Crystal record: Fe3Co4Ni2Ga3 (P-3m1)

This crystal was built from Fe3Co4Ni2Si3 (P-3m1; itself made from Co2FeSi by substitution) by replacing Si by Ga.

Our DFT code relaxed the cell in PBE, with our DFT code's soft PAW datasets, plane waves to 420 eV, Gaussian smearing of 0.1 eV. That geometry also served for LDA (VASP). A copy was also relaxed with the machine-learned potential PET-OMat-S.

Computing times, on virtual CPUs of a shared Intel Xeon (Granite Rapids) server
Method | k-points | One run
PBE (our DFT code) | 9×9×3 | 2.8 min on 2 CPUs
LDA (VASP) | 9×9×3 | not given
PET-OMat-S | n/a | under 1 s on 1 CPU
One run is the wall time to compute the 12-atom cell from scratch, at fixed geometry with those k-points, plus any analysis of its bands, orbitals and charges, which differs between methods.

The density of states is a broadened average over interpolated bands, and can be 20% or more from the value at the Fermi level itself. Bulk Fe3Co4Ni2Ga3 was computed with parallel spins. At its relaxed geometry under PBE, one antiparallel start ends within 15 meV per magnetic atom, so the true order is left open.

The crystal is trigonal, P-3m1 (No. 164), with a = 4.061 Å, c = 9.944 Å. Its sites are Ga 2d (2/3, 1/3, 0.166), 1b (0, 0, 1/2); Fe 1a (0, 0, 0), 2d (1/3, 2/3, 0.329); Co 2c (0, 0, 0.252), 2d (1/3, 2/3, 0.084); Ni 2d (2/3, 1/3, 0.414).

Property | Method and value
Formation energy (eV/atom) | PBE gives −0.210, PET-OMat-S gives −0.212
Spin moment per atom (μB) | PBE gives 1.18, LDA gives 1.09
Volume per atom (Å³) | PBE gives 11.84, PET-OMat-S gives 11.80
Bulk modulus (GPa) | PET-OMat-S gives 176
Density of states within 0.4 eV of E_F (states/eV per atom) | PBE gives 0.67, LDA gives 0.89

It has no band gap in PBE, and the states at the Fermi level are mainly Co d, Ni d and Fe d.

At 0 K, PET-OMat-S finds no imaginary vibration in a supercell of 48 atoms.